Relaxed structures: HfZrTiN3

One point defect at a time was put into HfZrTiN3: Ti vacancy; Zr vacancy; Ti-on-Hf antisite. The perfect cell has 24 atoms. Its lattice was held, and the atoms relaxed.

A neutral Ti vacancy in HfZrTiN3 (P3m1), 24-atom cell, relaxed in r2SCAN:
{"group": "P3m1", "cell": {"a": 6.319, "c": 7.691}, "sites": [["Hf", "1c", "2/3", "1/3", 0.0003], ["Hf", "3d", 0.1637, 0.3274, 0.9825], ["N", "1a", 0, 0, 0.1575], ["N", "1b", "1/3", "2/3", 0.8262], ["N", "1c", "2/3", "1/3", 0.5167], ["N", "3d", 0.0003, 0.5001, 0.1608], ["N", "3d", 0.1744, 0.3488, 0.5095], ["N", "3d", 0.3475, 0.1737, 0.8359], ["Ti", "3d", 0.0095, 0.5047, 0.6608], ["Zr", "1b", "1/3", "2/3", 0.3291], ["Zr", "3d", 0.3258, 0.1629, 0.3522]]}

A neutral Ti-on-Hf antisite in HfZrTiN3 (P3m1), 24-atom cell, relaxed in r2SCAN:
{"group": "P3m1", "cell": {"a": 6.319, "c": 7.691}, "sites": [["Hf", "3d", 0, 0.5, 0.9909], ["N", "1a", 0, 0, 0.5147], ["N", "1b", "1/3", "2/3", 0.1597], ["N", "1c", "2/3", "1/3", 0.8266], ["N", "3d", 0.001, 0.5005, 0.5154], ["N", "3d", 0.1649, 0.3298, 0.8284], ["N", "3d", 0.3328, 0.1664, 0.1574], ["Ti", "1a", 0, 0, 0.9935], ["Ti", "1b", "1/3", "2/3", 0.6615], ["Ti", "3d", 0.323, 0.1615, 0.6682], ["Zr", "1c", "2/3", "1/3", 0.3448], ["Zr", "3d", 0.1648, 0.3297, 0.3394]]}

A neutral Ti-on-Hf antisite in HfZrTiN3 (P3m1), 24-atom cell, relaxed in PBEsol:
{"group": "P3m1", "cell": {"a": 6.274, "c": 7.644}, "sites": [["Hf", "3d", 0.3335, 0.1667, 0.9912], ["N", "1a", 0, 0, 0.8244], ["N", "1b", "1/3", "2/3", 0.515], ["N", "1c", "2/3", "1/3", 0.1608], ["N", "3d", 0.005, 0.5025, 0.8272], ["N", "3d", 0.1679, 0.3358, 0.158], ["N", "3d", 0.334, 0.167, 0.5159], ["Ti", "1b", "1/3", "2/3", 0.9932], ["Ti", "1c", "2/3", "1/3", 0.663], ["Ti", "3d", 0.1708, 0.3416, 0.6684], ["Zr", "1a", 0, 0, 0.3433], ["Zr", "3d", 0.0026, 0.5013, 0.3393]]}
